Relaxed structures: BaSrSnTiO6

A uniaxial stress strained BaSrSnTiO6 along [001]. Positive strain is tensile. Indices refer to the conventional cell of the ordered crystal (Pmmm). On the tetragonal axes of the simpler crystal in which Sr and Ba aren't told apart, [001] is of the type <100>. The atoms and the rest of the lattice relaxed, so that the only stress is the imposed one.

BaSrSnTiO6 (Pmmm), +0.5% uniaxial strain along [001], relaxed in PBEsol (VASP):
{"group": "Pmmm", "cell": {"a": 4.025, "b": 5.662, "c": 5.72}, "sites": [["Ba", "1f", 0.5, 0.5, 0], ["O", "1b", 0.5, 0, 0], ["O", "1h", 0.5, 0.5, 0.5], ["O", "4u", 0, 0.2524, 0.2609], ["Sn", "1a", 0, 0, 0], ["Sr", "1d", 0.5, 0, 0.5], ["Ti", "1g", 0, 0.5, 0.5]]}

BaSrSnTiO6 (Pmmm), +1% uniaxial strain along [001], relaxed in PBEsol (VASP):
{"group": "Pmmm", "cell": {"a": 4.02, "b": 5.655, "c": 5.748}, "sites": [["Ba", "1f", 0.5, 0.5, 0], ["O", "1b", 0.5, 0, 0], ["O", "1h", 0.5, 0.5, 0.5], ["O", "4u", 0, 0.2522, 0.261], ["Sn", "1a", 0, 0, 0], ["Sr", "1d", 0.5, 0, 0.5], ["Ti", "1g", 0, 0.5, 0.5]]}

BaSrSnTiO6 (Pmmm), +1.5% uniaxial strain along [001], relaxed in PBEsol (VASP):
{"group": "Pmmm", "cell": {"a": 4.015, "b": 5.649, "c": 5.776}, "sites": [["Ba", "1f", 0.5, 0.5, 0], ["O", "1b", 0.5, 0, 0], ["O", "1h", 0.5, 0.5, 0.5], ["O", "4u", 0, 0.2521, 0.2611], ["Sn", "1a", 0, 0, 0], ["Sr", "1d", 0.5, 0, 0.5], ["Ti", "1g", 0, 0.5, 0.5]]}

BaSrSnTiO6 (Pmmm), +1.5% uniaxial strain along [001], other dimensions held, relaxed in PBEsol (VASP):
{"group": "Pmmm", "cell": {"a": 4.03, "b": 5.669, "c": 5.776}, "sites": [["Ba", "1f", 0.5, 0.5, 0], ["O", "1b", 0.5, 0, 0], ["O", "1h", 0.5, 0.5, 0.5], ["O", "4u", 0, 0.2523, 0.2609], ["Sn", "1a", 0, 0, 0], ["Sr", "1d", 0.5, 0, 0.5], ["Ti", "1g", 0, 0.5, 0.5]]}
